Relaxed structures: NaMgAsO4

In NaMgAsO4, every Mg atom was replaced by Ca or Zn. Each began in the structure of NaMgAsO4, and the atoms and the lattice relaxed within its symmetry.

NaMgAsO4 (I-4), relaxed in HSE06 (VASP):
{"group": "I-4", "cell": {"a": 5.248, "c": 7.806}, "sites": [["As", "2d", 0, 0.5, 0.75], ["Mg", "2b", 0, 0, 0.5], ["Na", "2a", 0, 0, 0], ["O", "8g", 0.1523, 0.2828, 0.6274]]}

NaMgAsO4 (I-4), relaxed in PBEsol (Quantum ESPRESSO):
{"group": "I-4", "cell": {"a": 5.281, "c": 7.738}, "sites": [["As", "2d", 0, 0.5, 0.75], ["Mg", "2b", 0, 0, 0.5], ["Na", "2a", 0, 0, 0], ["O", "8g", 0.1579, 0.2813, 0.6261]]}

NaMgAsO4 (I-4), relaxed in LDA (VASP):
{"group": "I-4", "cell": {"a": 5.197, "c": 7.589}, "sites": [["As", "2d", 0, 0.5, 0.75], ["Mg", "2b", 0, 0, 0.5], ["Na", "2a", 0, 0, 0], ["O", "8g", 0.1619, 0.2821, 0.6252]]}

NaMgAsO4 (I-4), relaxed in r2SCAN-L (VASP):
{"group": "I-4", "cell": {"a": 5.233, "c": 7.692}, "sites": [["As", "2d", 0, 0.5, 0.75], ["Mg", "2b", 0, 0, 0.5], ["Na", "2a", 0, 0, 0], ["O", "8g", 0.1592, 0.2813, 0.6263]]}

NaCaAsO4 (I-4), relaxed in HSE06 (VASP):
{"group": "I-4", "cell": {"a": 5.551, "c": 8.085}, "sites": [["As", "2d", 0, 0.5, 0.75], ["Ca", "2b", 0, 0, 0.5], ["Na", "2a", 0, 0, 0], ["O", "8g", 0.1709, 0.3153, 0.6315]]}

NaCaAsO4 (I-4), relaxed in LDA (VASP):
{"group": "I-4", "cell": {"a": 5.478, "c": 7.8}, "sites": [["As", "2d", 0, 0.5, 0.75], ["Ca", "2b", 0, 0, 0.5], ["Na", "2a", 0, 0, 0], ["O", "8g", 0.1778, 0.3126, 0.6286]]}

NaCaAsO4 (I-4), relaxed in r2SCAN-L (VASP):
{"group": "I-4", "cell": {"a": 5.553, "c": 7.884}, "sites": [["As", "2d", 0, 0.5, 0.75], ["Ca", "2b", 0, 0, 0.5], ["Na", "2a", 0, 0, 0], ["O", "8g", 0.1773, 0.3152, 0.6296]]}

NaZnAsO4 (I-4), relaxed in HSE06 (VASP):
{"group": "I-4", "cell": {"a": 5.246, "c": 7.755}, "sites": [["As", "2d", 0, 0.5, 0.75], ["Na", "2a", 0, 0, 0], ["O", "8g", 0.1577, 0.284, 0.6279], ["Zn", "2b", 0, 0, 0.5]]}

NaZnAsO4 (I-4), relaxed in LDA (VASP):
{"group": "I-4", "cell": {"a": 5.181, "c": 7.468}, "sites": [["As", "2d", 0, 0.5, 0.75], ["Na", "2a", 0, 0, 0], ["O", "8g", 0.1665, 0.2802, 0.6257], ["Zn", "2b", 0, 0, 0.5]]}

NaZnAsO4 (I-4), relaxed in r2SCAN-L (VASP):
{"group": "I-4", "cell": {"a": 5.25, "c": 7.543}, "sites": [["As", "2d", 0, 0.5, 0.75], ["Na", "2a", 0, 0, 0], ["O", "8g", 0.1657, 0.2826, 0.6266], ["Zn", "2b", 0, 0, 0.5]]}
